Computed properties of Ag2Li3F5 (I4/mmm)

Ag2Li3F5 was modelled from Na2Li3F5 (I4/mmm; itself made from LiF by substitution) by replacing Na by Ag.

We optimised the atoms and lattice with plane-wave PBEsol in VASP, keeping the symmetry.

Computing times, on virtual CPUs of a shared server
Method | k-points | One run
PBEsol (VASP) | 9×9×9 | 5.9 min on 1 CPU
One run is the wall time to compute the 10-atom cell from scratch, at fixed geometry with those k-points, plus any analysis of its bands, orbitals and charges, which differs between methods.

A machine-learned potential finds that this structure, once disturbed, distorts and gains at least 51 meV per atom. The density of states is a broadened average over interpolated bands, and can be 20% or more from the value at the Fermi level itself. The orbitals' densities at the program's own Fermi level add up to more than the PBEsol density of states. Two such values in three are over 10% too low, and some by half.

Property | PBEsol
Formation energy (eV/atom) | −2.081
Volume per atom (Å³) | 10.37
Density of states at E_F (states/eV per atom) | 0.22

It has no band gap in PBEsol, and the states at the Fermi level are mainly F p and Ag d. The machine-learned potential PET-MAD-S 1.6 has no result, as it relaxes the crystal to another structure.

The crystal is tetragonal (I4/mmm). Its primitive cell in fractional coordinates:
a, b, c = 2.939, 2.939, 12.188 Å; α, β, γ = 96.92°, 83.08°, 90°
Li 0.9186 0.0814 0.1628
Li 0.5 0.5 0
Li 0.0814 0.9186 0.8372
F 0 0 0
F 0.5814 0.4186 0.8372
F 0.165 0.835 0.6701
F 0.835 0.165 0.3299
F 0.4186 0.5814 0.1628
Ag 0.7094 0.2906 0.5811
Ag 0.2906 0.7094 0.4189